Relaxed structures: GeSc2SeTe3

One point defect at a time was put into GeSc2SeTe3: Se vacancy; Sc vacancy (next to 2 Se and 4 Te); Te vacancy (site 1 of 3). The perfect cell has 35 atoms. Its lattice was held, and the atoms relaxed.

A neutral Se vacancy in GeSc2SeTe3 (Imm2), 35-atom cell, spin-polarized, relaxed in PBEsol:
34
Lattice="-2.9006 -8.572 5.6148 2.9006 8.572 5.6148 -8.7019 2.8573 -5.6148" pbc="T T T"
Sc -8.705 -2.868 -0.12
Te -8.655 0.012 -0.139
Te -5.85 2.893 -0.134
Sc -2.935 2.878 -0.149
Te -5.789 8.804 -0.13
Te -2.901 5.715 0.033
Ge -5.864 5.818 0.01
Te -2.771 0.009 0.056
Ge -5.666 0.006 0.215
Ge 0 0 1.121
Te -2.868 2.775 2.743
Sc -0.042 3.364 2.659
Sc -5.759 8.065 2.659
Te -2.934 8.654 2.743
Se -5.814 -5.677 2.825
Sc -5.801 -2.857 2.773
Te -2.845 -2.909 2.758
Te -8.757 -2.806 2.758
Se -5.788 -0.038 2.825
Sc -5.783 2.77 2.769
Se -5.764 5.512 2.84
Se -0.037 5.917 2.84
Te -2.913 -5.947 5.485
Sc -5.767 -0.021 5.465
Te -2.852 -0.035 5.481
Te -0.047 2.845 5.476
Te -2.901 5.715 5.496
Sc 0.003 5.726 5.495
Ge -2.838 -2.961 5.625
Te -5.931 2.849 5.671
Sc 0 0 5.791
Ge -3.036 2.851 5.83
Sc -2.919 0.087 8.384
Te 0 0 8.483

A neutral Sc vacancy (next to 2 Se and 4 Te) in GeSc2SeTe3 (Imm2), 35-atom cell, relaxed in PBEsol:
34
Lattice="-2.9006 -8.572 5.6148 2.9006 8.572 5.6148 -8.7019 2.8573 -5.6148" pbc="T T T"
Sc -8.703 -0.195 -2.846
Se -8.757 2.432 -2.698
Te -5.808 2.847 -0.159
Sc -8.734 -2.858 -0.068
Sc -2.868 2.858 -0.068
Te -5.802 8.606 -0.144
Te -8.712 -0.016 0.09
Te -2.89 0.016 0.09
Ge -5.89 5.748 0.123
Te -2.9 5.729 0.056
Ge -5.801 0 0.232
Ge 0.022 0.073 0.496
Te -2.889 -3.102 2.726
Te -2.901 8.572 2.74
Te -8.567 -2.914 2.762
Sc -5.75 -2.862 2.765
Se -5.801 0 2.842
Sc -5.852 2.862 2.765
Te -3.036 2.914 2.762
Se -5.817 -5.638 2.87
Se -5.785 5.638 2.87
Se 0.056 6.14 2.917
Te 0 2.857 5.092
Sc -5.801 0 5.46
Te -2.9 -0.034 5.471
Sc 0.001 0.027 5.494
Te -2.894 5.725 5.456
Sc -0.001 5.687 5.494
Te -2.901 -5.715 5.663
Te -5.801 2.843 5.671
Ge -2.812 2.824 5.738
Ge -2.923 -2.931 6.111
Te -0.012 0.245 8.341
Sc -2.9 0.195 8.384

A neutral Te vacancy (site 1 of 3) in GeSc2SeTe3 (Imm2), 35-atom cell, relaxed in PBEsol:
34
Lattice="-2.9006 -8.572 5.6148 2.9006 8.572 5.6148 -8.7019 2.8573 -5.6148" pbc="T T T"
Sc -8.727 0.715 -2.888
Te -5.797 2.948 -0.262
Te -8.659 0.039 -0.108
Sc -2.892 2.914 -0.071
Ge -5.609 -0.12 -0.004
Te -5.753 8.697 -0.037
Te -2.796 0.047 0.076
Ge -5.904 5.77 0.058
Sc -8.7 -2.836 0.162
Te -2.884 5.771 0.169
Sc -5.805 2.148 2.411
Te -2.776 -2.939 2.838
Te -8.764 2.326 2.757
Te -2.953 8.74 2.762
Sc -5.668 -3.039 2.885
Te -8.661 -2.779 2.93
Se -5.709 -0.362 2.917
Se 0.016 0.346 2.932
Te -2.95 2.572 2.881
Se -0.132 5.743 2.937
Se -5.684 -5.724 2.962
Sc -0.02 3.053 2.972
Se -5.955 4.658 3.397
Ge -4.723 3.045 5.008
Ge -7.393 3.084 4.979
Sc -5.769 0.083 5.478
Sc 0.003 0.147 5.512
Sc 0.018 5.793 5.521
Te -2.895 0.129 5.617
Te -2.896 5.703 5.613
Te -2.907 -5.655 5.734
Ge -2.88 -2.751 5.759
Te -0.021 2.937 5.846
Sc -2.97 0.201 8.461
